SrZn2Cl6 (C2/m)

SrZn2Cl6 was built from SrZn2F6 (C2/m) by replacing F by Cl.

Our DFT code relaxed the cell in r2SCAN, with our DFT code's soft PAW datasets, plane waves to 500 eV, Gaussian smearing of 0.02 eV. That geometry also served for the hybrid HSE06 (VASP). A copy was also relaxed with PBEsol (our DFT code).

Computing times, on virtual CPUs of a shared Intel Xeon server
Method | k-points | One run
r2SCAN (our DFT code) | 8×8×4 | 3.3 min on 2 CPUs
PBEsol (our DFT code) | 8×8×4 | 89 s on 2 CPUs
r2SCAN+D4 (our DFT code) | 8×8×4 | 1.7 min on 2 CPUs
DD-RSH-CAM (our DFT code) | 4×4×3 | 3.2 min on 2 CPUs
HSE06 (VASP) | 4×4×3 | not given
HSE06+BSE (VASP) | 5×5×3 | not given
One run is the wall time to compute the 9-atom cell from scratch, at fixed geometry with those k-points, plus any analysis of its bands, orbitals and charges, which differs between methods. One run of DD-RSH-CAM (our DFT code) leaves out the run for its permittivity. The time of a method with +BSE in its name includes its semilocal bands and screening, but not the run whose gap it borrows.

The cell's proportions changed by 45% as it relaxed. A machine-learned potential finds that this structure, once disturbed, distorts and gains at least 22 meV per atom.

{"space_group": "C2/m (No. 12)", "abc_angstrom": [13.468, 5.29, 9.403], "angles": [90, 130.2, 90], "sites": [["Cl", "4i", 0.0194, 0, 0.3287], ["Cl", "4i", 0.2826, 0, 0.139], ["Cl", "4i", 0.6561, 0, 0.2034], ["Zn", "4i", 0.8089, 0, 0.177], ["Sr", "2a", 0, 0, 0]]}

Band gap (eV): r2SCAN gives 5.05, HSE06 gives 5.91, PBEsol gives 4.38
Formation energy (eV/atom): r2SCAN gives −1.804, PBEsol gives −1.589
Volume per atom (Å³): r2SCAN gives 28.43, PBEsol gives 28.00
Harmonic-mean electron mass (m_e): r2SCAN gives 0.524, PBEsol gives 0.509
Long-wavelength refractive index: r2SCAN gives 1.64, PBEsol gives 1.70

In r2SCAN the gap is indirect; the valence edge is mainly Cl p; the conduction edge is mainly Zn s and Sr s. The hybrid DD-RSH-CAM in our DFT code disagrees on the band gap, giving 8.13 eV. Excitons were added by the Bethe-Salpeter equation (HSE06+BSE, in VASP), on PBEsol bands moved rigidly to the gap of HSE06. In tests, such excitons' binding energies lay up to 35% above those of published calculations. The ions are held still. In a polar crystal their screening weakens the real binding, at times severalfold if it is well under 1 eV. The equation's k-mesh and limited bands can put its refractive index 5% off, or 10% near the absorption edge. HSE06's gap is often 1 to 3 eV too narrow in a wide-gap crystal, and about 1 eV in a thin film, which puts the excitons too low by as much, and an index up to 15% too high. In HSE06+BSE, the lowest direct exciton's binding energy is 1.14 eV, the lowest bright exciton's energy is 4.88 eV and the mean refractive index at 589 nm is 1.83. The binding energy counts from the smallest direct gap, and that exciton is dark or weak.

At 0 K, r2SCAN finds it unstable, with imaginary vibration at the zone centre (down to 69i cm⁻¹).